Relaxed structures: Ba3WS6

Hydrostatic pressure was applied to Ba3WS6. The atoms and the lattice relaxed at each pressure.

Ba3WS6 (Fm-3m), at 1.5 GPa, relaxed in PBE (ABINIT):
{"group": "Fm-3m", "cell": {"a": 10.443}, "sites": [["Ba", "4b", 0, 0, 0.5], ["Ba", "8c", 0.25, 0.25, 0.25], ["S", "24e", 0, 0, 0.2261], ["W", "4a", 0, 0, 0]]}

Ba3WS6 (Fm-3m), at 3 GPa, relaxed in PBE (ABINIT):
{"group": "Fm-3m", "cell": {"a": 10.354}, "sites": [["Ba", "4b", 0, 0, 0.5], ["Ba", "8c", 0.25, 0.25, 0.25], ["S", "24e", 0, 0, 0.227], ["W", "4a", 0, 0, 0]]}

Ba3WS6 (Fm-3m), at 4.5 GPa, relaxed in PBE (ABINIT):
{"group": "Fm-3m", "cell": {"a": 10.275}, "sites": [["Ba", "4b", 0, 0, 0.5], ["Ba", "8c", 0.25, 0.25, 0.25], ["S", "24e", 0, 0, 0.2278], ["W", "4a", 0, 0, 0]]}

Ba3WS6 (Fm-3m), at 6 GPa, relaxed in PBE (ABINIT):
{"group": "Fm-3m", "cell": {"a": 10.202}, "sites": [["Ba", "4b", 0, 0, 0.5], ["Ba", "8c", 0.25, 0.25, 0.25], ["S", "24e", 0, 0, 0.2284], ["W", "4a", 0, 0, 0]]}
